Computed properties of Y6As2PSb3 (C2/m)

This crystal was modelled from La2AsSb (R-3m) by replacing 33.3% of the As by P in an ordered pattern, then replacing La by Y.

PBEsol: plane-wave DFT (our DFT code), gave the structure
HSE06: hybrid DFT (our DFT code), relaxed for itself
MACE-MPA-0: machine-learned potential, relaxed for itself
HSE12: hybrid DFT (our DFT code), relaxed for itself

Computing times, on virtual CPUs of a shared AMD EPYC server
Method | k-points | One run
PBEsol (our DFT code) | 6×6×5 | 90 s on 1 CPU
OFR2 (VASP) | 6×6×5 | not given
HSE06 (our DFT code) | 6×6×5 | 48 s on 12 CPUs
HSE12 (our DFT code) | 6×6×5 | 65 s on 12 CPUs
MACE-MPA-0 | n/a | under 1 s on 1 CPU
One run is the wall time to compute the 12-atom cell from scratch, at fixed geometry with those k-points, plus any analysis of its bands, orbitals and charges, which differs between methods.

The formation energy's elemental references include orthorhombic P. HSE06 tends to make a metal's bands too wide and its moments too large, so a GGA is often nearer to measurement. HSE12 tends to make a metal's bands too wide and its moments too large, so a GGA is often nearer to measurement. HSE12 is a refit of the screened hybrid HSE06, with more exact exchange. The density of states is a broadened average over interpolated bands, and can be 20% or more from the value at the Fermi level itself.

data_Y6As2PSb3
_symmetry_space_group_name_H-M 'C2/m'
_symmetry_Int_Tables_number 12
_cell_length_a 7.193
_cell_length_b 12.453
_cell_length_c 7.3
_cell_angle_alpha 90
_cell_angle_beta 109.16
_cell_angle_gamma 90
loop_
_atom_site_label
_atom_site_fract_x
_atom_site_fract_y
_atom_site_fract_z
P1 0 0.5 0.5
As1 0 0.1664 0.5
Sb1 0 0 0
Sb2 0 0.3314 0
Y1 0.2593 0.1644 0.2708
Y2 0.2483 0 0.7312

Property | Method and value
Formation energy (eV/atom) | PBEsol gives −1.393, HSE06 gives −1.592, MACE-MPA-0 gives −1.355
Volume per atom (Å³) | PBEsol gives 25.74, HSE06 gives 26.67, MACE-MPA-0 gives 26.96, HSE12 gives 26.68
Bulk modulus (GPa) | PBEsol gives 75, MACE-MPA-0 gives 67
Density of states within 0.4 eV of E_F (states/eV per atom) | PBEsol gives 0.19, HSE06 gives 0.10, HSE12 gives 0.09
Shear modulus (GPa) | PBEsol gives 45, MACE-MPA-0 gives 43
Debye temperature from elasticity (K) | PBEsol gives 313, MACE-MPA-0 gives 306

It has no band gap in PBEsol, and the states at the Fermi level are mainly Y d and Sb p. It has none in HSE06 or HSE12 either.

At 0 K, PBEsol finds no imaginary vibration at the zone centre.